SrHoFe2O5 (P4/nmm)

The starting structure is that of BaYMn2O5 (P4/nmm), with Y replaced by Ho, Mn replaced by Fe, and Ba replaced by Sr.

Method
VASP relaxed the atoms and the lattice in PBE+U, with PBE PAW potentials (O, Fe_pv, Sr_sv, Ho_3), a 520 eV cutoff, Gaussian smearing of 0.05 eV, U = 5.3 eV on Fe d and 4×4×3 k-points along the computed cell's own vectors. r2SCAN was run once at that geometry, with no U, from the same starting spins. The spins are collinear and spin–orbit coupling is left out, so no moment has an orbital part. An atom's moment is the part within a sphere round it, so the atoms' moments needn't add up to the cell's. In a test, such moments on V to Ni lay typically 0.2 to 0.4 μB from measured ordered moments. In a test, a search of spin orders like the one below ended with antiparallel spins for three in four known antiferromagnets, and with parallel ones for seven in eight ferromagnets.

Computing times, on virtual CPUs of a shared Intel Xeon server
Method | k-points | Work | Runs | Total CPU time
PBE+U (VASP) | 4×4×3 | 1 cell of 18 atoms, relaxed | 11 | 2.9 h
r2SCAN (VASP) | 4×4×3 | 1 cell of 18 atoms, fixed geometry | 1 | 49 min
A total includes any relaxation, mostly from another method's geometry, and further runs for band edges, spin states, other properties or references, whose cells and meshes can differ.

A machine-learned potential finds that the relaxed structure, once disturbed, distorts and gains about 12 meV per atom or more. The 4f electrons of Ho are frozen in the core, as in Ho³⁺, so no computed moment includes theirs. By Hund's rules the free ion has 10 μB, from spin and orbit together, and a crystal's field can lower that. The PBE+U formation energy is against the pure elements, each relaxed by the same method but with no U on Fe. It includes the fitted corrections of Wang et al. (2021) that the Materials Project uses: −0.687 eV for each O and −2.256 eV for each Fe. In a test on known compounds, such values lay typically 0.05 eV per atom from measured enthalpies, and over 0.18 in one case of ten. It doesn't show whether the crystal is stable against other compounds.

Structure
The crystal is tetragonal, P4/nmm (No. 129, origin choice 1), with a = 5.518 Å, c = 7.704 Å. These and the sites are of the conventional cell, and the computed one has 18 atoms.

Element | Site | Position | Spin moment in PBE+U, without the 4f electrons of Ho (μB) | Spin moment in r2SCAN, without the 4f electrons of Ho (μB)
O | 2c | 1/2, 0, 0.0112 | 0.14 | 0.08
O | 8j | 0.2539, 0.2461, 0.3170 | 0.06 | 0.02
Fe | 2c | 1/2, 0, 0.2583 | 4.17 | 3.79
Fe | 2c | 0, 1/2, 0.2796 | −3.63 | −3.56
Sr | 2a | 0, 0, 0 | 0.00 | 0.00
Ho | 2b | 0, 0, 1/2 | 0.02 | 0.02

Results
Property | Method and value
Net spin moment of the 18-atom cell, without the 4f electrons of Ho | PBE+U gives 2.00 μB, r2SCAN gives 0.94 μB
Formation energy | PBE+U gives −2.591 eV/atom
Volume | PBE+U gives 13.03 Å³ per atom

In PBE+U the state given has antiparallel spins that don't cancel, and a gap at the computed k-points. Its spins started with sizes of 5 μB on Fe. The crystal was first relaxed from a start with parallel spins, and two other patterns of signs were then tried at that geometry. The lower lay 65 meV per atom of Fe below the first state, so it was relaxed in its turn and is the one given. The first had parallel spins, with a net moment of 18.00 μB for this cell. An order that wasn't tried may lie lower. The relaxation kept the symmetry of the atoms and their starting spins. Any distortions of under 0.02 Å were then averaged out. r2SCAN reached another spin state than PBE+U did.